Relaxed structures: Ge

Biaxial strain was applied to pure Ge in the (001) plane. Positive strain is tensile. The atoms and the rest of the lattice relaxed, so that the only stress is the imposed one.

Ge (Fd-3m), -1.5% biaxial strain in the (001) plane, relaxed in PBEsol (Quantum ESPRESSO):
{"group": "I4_1/amd", "origin": 2, "cell": {"a": 3.95, "c": 5.736}, "sites": [["Ge", "4b", 0, 0.25, 0.375]]}

Ge (Fd-3m), -1.5% biaxial strain in the (001) plane, relaxed in PW91 (GPAW):
{"group": "I4_1/amd", "origin": 2, "cell": {"a": 4.012, "c": 5.825}, "sites": [["Ge", "4b", 0, 0.25, 0.375]]}

Ge (Fd-3m), -1.5% biaxial strain in the (001) plane, relaxed in PBE (CP2K):
{"group": "I4_1/amd", "origin": 2, "cell": {"a": 4.018, "c": 5.833}, "sites": [["Ge", "4b", 0, 0.25, 0.375]]}

Ge (Fd-3m), -0.75% biaxial strain in the (001) plane, relaxed in PBEsol (Quantum ESPRESSO):
{"group": "I4_1/amd", "origin": 2, "cell": {"a": 3.98, "c": 5.704}, "sites": [["Ge", "4b", 0, 0.25, 0.375]]}

Ge (Fd-3m), -0.75% biaxial strain in the (001) plane, relaxed in PW91 (GPAW):
{"group": "I4_1/amd", "origin": 2, "cell": {"a": 4.043, "c": 5.793}, "sites": [["Ge", "4b", 0, 0.25, 0.375]]}

Ge (Fd-3m), -0.75% biaxial strain in the (001) plane, relaxed in LAK (VASP):
{"group": "I4_1/amd", "origin": 2, "cell": {"a": 4.065, "c": 5.82}, "sites": [["Ge", "4b", 0, 0.25, 0.375]]}

Ge (Fd-3m), -0.75% biaxial strain in the (001) plane, relaxed in PBE (CP2K):
{"group": "I4_1/amd", "origin": 2, "cell": {"a": 4.049, "c": 5.801}, "sites": [["Ge", "4b", 0, 0.25, 0.375]]}

Ge (Fd-3m), +0.75% biaxial strain in the (001) plane, relaxed in PBEsol (Quantum ESPRESSO):
{"group": "I4_1/amd", "origin": 2, "cell": {"a": 4.04, "c": 5.639}, "sites": [["Ge", "4b", 0, 0.25, 0.375]]}

Ge (Fd-3m), +0.75% biaxial strain in the (001) plane, relaxed in PW91 (GPAW):
{"group": "I4_1/amd", "origin": 2, "cell": {"a": 4.104, "c": 5.73}, "sites": [["Ge", "4b", 0, 0.25, 0.375]]}

Ge (Fd-3m), +0.75% biaxial strain in the (001) plane, relaxed in LAK (VASP):
{"group": "I4_1/amd", "origin": 2, "cell": {"a": 4.127, "c": 5.765}, "sites": [["Ge", "4b", 0, 0.25, 0.375]]}

Ge (Fd-3m), +0.75% biaxial strain in the (001) plane, relaxed in PBE (CP2K):
{"group": "I4_1/amd", "origin": 2, "cell": {"a": 4.11, "c": 5.738}, "sites": [["Ge", "4b", 0, 0.25, 0.375]]}

Ge (Fd-3m), +1.5% biaxial strain in the (001) plane, relaxed in PBEsol (Quantum ESPRESSO):
{"group": "I4_1/amd", "origin": 2, "cell": {"a": 4.07, "c": 5.606}, "sites": [["Ge", "4b", 0, 0.25, 0.375]]}

Ge (Fd-3m), +1.5% biaxial strain in the (001) plane, relaxed in PW91 (GPAW):
{"group": "I4_1/amd", "origin": 2, "cell": {"a": 4.135, "c": 5.698}, "sites": [["Ge", "4b", 0, 0.25, 0.375]]}

Ge (Fd-3m), +1.5% biaxial strain in the (001) plane, relaxed in LAK (VASP):
{"group": "I4_1/amd", "origin": 2, "cell": {"a": 4.157, "c": 5.738}, "sites": [["Ge", "4b", 0, 0.25, 0.375]]}

Ge (Fd-3m), +1.5% biaxial strain in the (001) plane, relaxed in PBE (CP2K):
{"group": "I4_1/amd", "origin": 2, "cell": {"a": 4.14, "c": 5.706}, "sites": [["Ge", "4b", 0, 0.25, 0.375]]}

Ge (Fd-3m), +1.5% biaxial strain in the (001) plane, other dimensions held, relaxed in PBEsol (Quantum ESPRESSO):
{"group": "I4_1/amd", "origin": 2, "cell": {"a": 4.07, "c": 5.671}, "sites": [["Ge", "4b", 0, 0.25, 0.375]]}

Ge (Fd-3m), +1.5% biaxial strain in the (001) plane, other dimensions held, relaxed in PW91 (GPAW):
{"group": "I4_1/amd", "origin": 2, "cell": {"a": 4.135, "c": 5.761}, "sites": [["Ge", "4b", 0, 0.25, 0.375]]}

Ge (Fd-3m), +1.5% biaxial strain in the (001) plane, other dimensions held, relaxed in LAK (VASP):
{"group": "I4_1/amd", "origin": 2, "cell": {"a": 4.157, "c": 5.793}, "sites": [["Ge", "4b", 0, 0.25, 0.375]]}

Ge (Fd-3m), +1.5% biaxial strain in the (001) plane, other dimensions held, relaxed in PBE (CP2K):
{"group": "I4_1/amd", "origin": 2, "cell": {"a": 4.14, "c": 5.769}, "sites": [["Ge", "4b", 0, 0.25, 0.375]]}
